Relaxed structures: CoIrF6

In CoIrF6, one Co atom in 4 was replaced by Fe or Sb. All runs used one cell of 32 atoms, in which the atoms and the lattice relaxed.

Fe substituting for Co in CoIrF6 (R-3), 1 in 4, spin-polarized, relaxed in r2SCAN:
{"group": "R-3", "cell": {"a": 9.984, "c": 13.651}, "sites": [["Co", "9e", 0, 0.5, 0], ["F", "18f", 0.0015, 0.1784, 0.7508], ["F", "18f", 0.0031, 0.6803, 0.7485], ["F", "18f", 0.0095, 0.1637, 0.4163], ["F", "18f", 0.0116, 0.8467, 0.9178], ["Fe", "3a", 0, 0, 0], ["Ir", "3b", 0, 0, 0.5], ["Ir", "9d", 0, 0.5, 0.5]]}

Fe substituting for Co in CoIrF6 (R-3), 1 in 4, spin-polarized, relaxed in PBEsol:
{"group": "R-3", "cell": {"a": 10.042, "c": 13.581}, "sites": [["Co", "9e", 0, 0.5, 0], ["F", "18f", 0.0004, 0.8187, 0.2495], ["F", "18f", 0.0021, 0.683, 0.7486], ["F", "18f", 0.0149, 0.8481, 0.9174], ["F", "18f", 0.0151, 0.1662, 0.4167], ["Fe", "3a", 0, 0, 0], ["Ir", "3b", 0, 0, 0.5], ["Ir", "9d", 0, 0.5, 0.5]]}

Sb substituting for Co in CoIrF6 (R-3), 1 in 4, spin-polarized, relaxed in r2SCAN:
{"group": "R-3", "cell": {"a": 10.015, "c": 14.106}, "sites": [["Co", "9e", 0, 0.5, 0], ["F", "18f", 0.0015, 0.1849, 0.7506], ["F", "18f", 0.0049, 0.651, 0.409], ["F", "18f", 0.0087, 0.1771, 0.0945], ["F", "18f", 0.019, 0.1671, 0.4179], ["Ir", "3b", 0, 0, 0.5], ["Ir", "9d", 0, 0.5, 0.5], ["Sb", "3a", 0, 0, 0]]}

Sb substituting for Co in CoIrF6 (R-3), 1 in 4, spin-polarized, relaxed in PBEsol:
{"group": "R-3", "cell": {"a": 10.098, "c": 13.891}, "sites": [["Co", "9e", 0, 0.5, 0], ["F", "18f", 0.0006, 0.8156, 0.2488], ["F", "18f", 0.0055, 0.1772, 0.0925], ["F", "18f", 0.0112, 0.6543, 0.4088], ["F", "18f", 0.0237, 0.1686, 0.4181], ["Ir", "3b", 0, 0, 0.5], ["Ir", "9d", 0, 0.5, 0.5], ["Sb", "3a", 0, 0, 0]]}
